Tetragonal TiZnAu from first principles

This crystal was derived from TiPdAu (I4mm) by replacing Pd by Zn.

PBEsol: plane-wave DFT (GPAW), gave the structure
r2SCAN: meta-GGA DFT (VASP), relaxed for itself
mTASK: meta-GGA DFT (VASP), at the PBEsol geometry
LDA: plane-wave DFT (VASP), at the PBEsol geometry

Computing times, on virtual CPUs of a shared Intel Xeon server
Method | k-points | One run
PBEsol (GPAW) | 12×12×12 | 3.4 min on 2 CPUs
LDA (VASP) | 12×12×12 | not given
r2SCAN (VASP) | 12×12×12 | not given
mTASK (VASP) | 12×12×12 | not given
PBEsol+DMFT (w2dynamics) | 20×20×20 | not given
One run is the wall time to compute the 3-atom cell from scratch, at fixed geometry with those k-points, plus any analysis of its bands, orbitals and charges, which differs between methods. DMFT's k-points and times are for primitive cells, which can have fewer atoms, and one run covers its bands and all the iterations of its loop.

The cell's proportions changed by 40% as it relaxed. The Fermi velocity is from interpolated bands, which at times puts it 10 to 20% too low. mTASK is a more strongly nonlocal form of the meta-GGA TASK, made for the gaps of low-dimensional materials. The density of states is a broadened average over interpolated bands, and can be 20% or more from the value at the Fermi level itself. Bulk TiZnAu was computed with parallel spins. At its relaxed geometry under PBEsol, one antiparallel start ends within 15 meV per magnetic atom, so the true order is left open.

Tetragonal, I4mm (No. 107), with a = 2.979 Å, c = 10.583 Å
Ti 2a (0, 0, 0.9979)
Zn 2a (0, 0, 0.6629)
Au 2a (0, 0, 0.3238)

Formation energy (eV/atom): PBEsol gives −0.306, r2SCAN gives −0.339
Spin moment per atom (μB): PBEsol gives 0.22, r2SCAN gives 0.33, mTASK gives 0.47, LDA gives 0.00
Volume per atom (Å³): PBEsol gives 15.66, r2SCAN gives 16.06
Density of states at E_F (states/eV per atom): PBEsol gives 0.81, r2SCAN gives 0.50, mTASK gives 0.45, LDA gives 1.06
Mean Fermi velocity (10⁵ m/s): PBEsol gives 3.8, r2SCAN gives 5.7, mTASK gives 6.0, LDA gives 3.2

It has no band gap in PBEsol, and the states at the Fermi level are mainly Ti d. The machine-learned potential SevenNet-0 has no result, as it relaxes the crystal to another structure. Dynamical mean-field theory (PBEsol+DMFT in w2dynamics; U = 3.7 eV and J = 0.57 eV on Ti d) describes the paramagnet at 600 K. Such results depend on U and J. The paramagnet is a metal whose quasiparticles are damped, so its mass enhancement is rough. It has a mass enhancement of 1.5 and no large unscreened d moment.